Relaxed structures: Mn2SiS4

In Mn2SiS4, one Mn atom in 8 (site 2 of 2) was replaced by Al or Au. All runs used one cell of 28 atoms, in which the atoms and the lattice relaxed.

Al substituting for Mn (site 2 of 2) in Mn2SiS4 (Pnma), 1 in 8, spin-polarized, relaxed in PBEsol (VASP):
28
Lattice="-0.0128 -0.0032 -5.8236 -0.0057 -7.2684 -0.004 -12.4097 -0.0099 -0.0277" pbc="T T T"
Mn -9.146 -1.814 -5.798
Si -7.279 -5.414 -5.286
S -8.271 -7.104 -4.455
S -11.28 -1.834 -4.504
S -2.119 -7.134 -4.357
S -5.328 -5.379 -4.357
S -2.122 -3.768 -4.37
S -11.564 -5.463 -4.339
S -8.194 -3.711 -4.327
S -5.126 -1.856 -4.254
Si -1.13 -5.449 -3.466
Mn -2.874 -1.812 -2.964
Mn -9.554 -5.469 -2.892
Al -6.214 -3.641 -2.928
Mn -6.211 -0.007 -2.926
Si -11.298 -1.832 -2.39
S -7.303 -5.425 -1.602
S -4.234 -3.57 -1.528
S -10.306 -3.513 -1.485
S -7.1 -1.903 -1.498
S -0.864 -1.818 -1.516
S -10.309 -0.147 -1.498
S -1.148 -5.448 -1.351
S -4.157 -0.178 -1.4
Si -5.15 -1.868 -0.569
Mn -3.283 -5.467 -0.057
Mn -0.003 -3.634 -0.002
Mn 0 0 0

Au substituting for Mn (site 2 of 2) in Mn2SiS4 (Pnma), 1 in 8, spin-polarized, relaxed in PBEsol (VASP):
28
Lattice="-0.022 0.0202 -5.8751 -0.0619 -7.2405 0.0256 -12.58 -0.1053 -0.0475" pbc="T T T"
Mn -3.469 -5.359 -5.864
Si -7.584 -5.545 -5.373
S -11.456 -1.894 -4.571
S -5.598 -5.413 -4.504
S -8.689 -3.931 -4.529
S -8.465 -7.262 -4.412
S -2.209 -7.064 -4.378
S -11.807 -5.53 -4.356
S -2.163 -3.745 -4.366
S -5.072 -1.742 -4.297
Si -1.188 -5.419 -3.441
Mn -2.937 -1.756 -2.971
Mn -6.301 -0.043 -2.961
Mn -9.727 -5.57 -2.926
Au -6.332 -3.663 -2.949
Si -11.476 -1.907 -2.456
S -7.592 -5.583 -1.6
S -10.501 -3.58 -1.531
S -0.857 -1.796 -1.541
S -10.455 -0.261 -1.519
S -4.199 -0.064 -1.485
S -3.975 -3.395 -1.368
S -7.066 -1.913 -1.393
S -1.208 -5.432 -1.326
Si -5.079 -1.781 -0.525
Mn -0.031 -3.62 0.013
Mn -9.195 -1.967 -0.033
Mn 0 0 0
